Crystal record: ScBiSb2S6 (Cm)

This crystal was modelled from BiSbSe3 (C2/m; itself made from Sb2Te3 by substitution) by replacing Se by S, then replacing 50% of the Bi by Sc in an ordered pattern.

Method
rev-vdW-DF2: plane-wave DFT (VASP), gave the structure
G0W0@HSE06: many-body GW (VASP), at the rev-vdW-DF2 geometry

Computing times, on virtual CPUs of a shared AMD EPYC server
Method | k-points | One run
rev-vdW-DF2 (VASP) | 6×6×3 | not given
r2SCAN (GPAW) | 6×6×3 | 12 min on 2 CPUs
B3PW91 (VASP) | 4×4×2 | not given
HSE06+D3(BJ) (VASP) | 4×4×2 | not given
G0W0@HSE06 (VASP) | 3×3×1 | not given
evGW@r2SCAN (VASP) | 3×3×1 | not given
One run is the wall time to compute the 10-atom cell from scratch, at fixed geometry with those k-points, plus any analysis of its bands, orbitals and charges, which differs between methods. Semilocal runs correct the energies, forces and stresses of HSE06+D3(BJ) (VASP) for a coarse k-mesh, and a single run's time leaves them out.

The G0W0@HSE06 gap is rough, as its basis and k-mesh aren't fully converged. Spin-orbit coupling is left out of the properties listed below, though the crystal holds Bi and Sb. The formation energy's elemental references include the S8 molecule.

Structure
The crystal is monoclinic (Cm). Its primitive cell in extended XYZ format, in Å:
10
Lattice="0 -3.7295 0 6.8956 1.8648 0.1559 -0.6758 0 9.0032" pbc="T T T"
S 2.077 0 5.927
S 4.281 -1.865 3.315
S 0.539 -1.865 3.264
S 5.327 0 6.112
S 4.172 0 9.044
S 1.32 -1.865 8.799
Sb -0.055 0 7.26
Sb 6.417 -1.865 2.005
Sc 3.407 -1.865 7.228
Bi 2.94 0 1.846

Stability
At 0 K, the machine-learned potential PET-MAD-S 1.6+D3(BJ) finds almost no stiffness against one strain. Its rev-vdW-DF2 energy of mixing from BiSbS3 and ScSbS3 in the C2/m structure is +10 meV/atom.

Properties
Method | Band gap (eV) | Formation energy (eV/atom) | Volume per atom (Å³) | Harmonic-mean electron mass (m_e)
rev-vdW-DF2 | 0.75 | −0.729 | 23.19 | 0.530
G0W0@HSE06 | 1.49 | n/a | n/a | n/a

In rev-vdW-DF2 the gap is indirect; the valence edge is mainly S p; the conduction edge is mainly Sc d and Sb p. evGW@r2SCAN tends to overestimate gaps. The self-consistent evGW@r2SCAN in the program VASP gives a band gap of 1.56 eV. EV93 in the program VASP disagrees on the harmonic-mean electron mass, giving 0.686 m_e.